Relaxed structures: Ti2NbN3

Shear strain was applied to Ti2NbN3 between [001] and [010]. The strain is the decrease of the right angle between them, in hundredths of a radian. Indices refer to the conventional cell of the ordered crystal (Pmmm). On the cubic axes of the simpler crystal in which Ti and Nb aren't told apart, [001] is of the type <110> and [010] is of the type <100>. Only the atoms relaxed in the strained cells.

Ti2NbN3 (Pmmm), +0.75% shear strain between [001] and [010], relaxed in r2SCAN (VASP):
{"group": "P2/m", "cell": {"a": 4.308, "b": 3.037, "c": 9.137, "beta": 90.43}, "sites": [["N", "1d", 0.5, 0, 0], ["N", "1f", 0, 0.5, 0.5], ["N", "2m", 0.5, 0, 0.6667], ["N", "2n", 0.0007, 0.5, 0.1585], ["Nb", "2m", 0.0001, 0, 0.6707], ["Ti", "1a", 0, 0, 0], ["Ti", "1h", 0.5, 0.5, 0.5], ["Ti", "2n", 0.4994, 0.5, 0.8341]]}

Ti2NbN3 (Pmmm), +0.75% shear strain between [001] and [010], relaxed in PBEsol (Quantum ESPRESSO):
{"group": "P2/m", "cell": {"a": 4.275, "b": 3.014, "c": 9.06, "beta": 90.43}, "sites": [["N", "1d", 0.5, 0, 0], ["N", "1f", 0, 0.5, 0.5], ["N", "2m", 0.4999, 0, 0.6669], ["N", "2n", 0.0004, 0.5, 0.1587], ["Nb", "2m", 0.0001, 0, 0.3295], ["Ti", "1a", 0, 0, 0], ["Ti", "1h", 0.5, 0.5, 0.5], ["Ti", "2n", 0.4997, 0.5, 0.8347]]}

Ti2NbN3 (Pmmm), +1.5% shear strain between [001] and [010], relaxed in r2SCAN (VASP):
{"group": "P2/m", "cell": {"a": 4.308, "b": 3.037, "c": 9.137, "beta": 90.86}, "sites": [["N", "1d", 0.5, 0, 0], ["N", "1f", 0, 0.5, 0.5], ["N", "2m", 0.4999, 0, 0.6667], ["N", "2n", 0.0014, 0.5, 0.1585], ["Nb", "2m", 0.0001, 0, 0.6707], ["Ti", "1a", 0, 0, 0], ["Ti", "1h", 0.5, 0.5, 0.5], ["Ti", "2n", 0.4988, 0.5, 0.8341]]}

Ti2NbN3 (Pmmm), +1.5% shear strain between [001] and [010], relaxed in PBEsol (Quantum ESPRESSO):
{"group": "P2/m", "cell": {"a": 4.275, "b": 3.014, "c": 9.06, "beta": 90.86}, "sites": [["N", "1d", 0.5, 0, 0], ["N", "1f", 0, 0.5, 0.5], ["N", "2m", 0.4998, 0, 0.6669], ["N", "2n", 0.0009, 0.5, 0.1587], ["Nb", "2m", 0.0001, 0, 0.3295], ["Ti", "1a", 0, 0, 0], ["Ti", "1h", 0.5, 0.5, 0.5], ["Ti", "2n", 0.4993, 0.5, 0.8347]]}

Ti2NbN3 (Pmmm), +2.25% shear strain between [001] and [010], relaxed in r2SCAN (VASP):
{"group": "P2/m", "cell": {"a": 4.308, "b": 3.037, "c": 9.138, "beta": 91.29}, "sites": [["N", "1d", 0.5, 0, 0], ["N", "1f", 0, 0.5, 0.5], ["N", "2m", 0.4998, 0, 0.6667], ["N", "2n", 0.002, 0.5, 0.1585], ["Nb", "2m", 0.0001, 0, 0.6707], ["Ti", "1a", 0, 0, 0], ["Ti", "1h", 0.5, 0.5, 0.5], ["Ti", "2n", 0.4983, 0.5, 0.8341]]}

Ti2NbN3 (Pmmm), +2.25% shear strain between [001] and [010], relaxed in PBEsol (Quantum ESPRESSO):
{"group": "P2/m", "cell": {"a": 4.275, "b": 3.014, "c": 9.061, "beta": 91.29}, "sites": [["N", "1d", 0.5, 0, 0], ["N", "1f", 0, 0.5, 0.5], ["N", "2m", 0.4997, 0, 0.6669], ["N", "2n", 0.0014, 0.5, 0.1587], ["Nb", "2m", 0.0002, 0, 0.3295], ["Ti", "1a", 0, 0, 0], ["Ti", "1h", 0.5, 0.5, 0.5], ["Ti", "2n", 0.4989, 0.5, 0.8347]]}
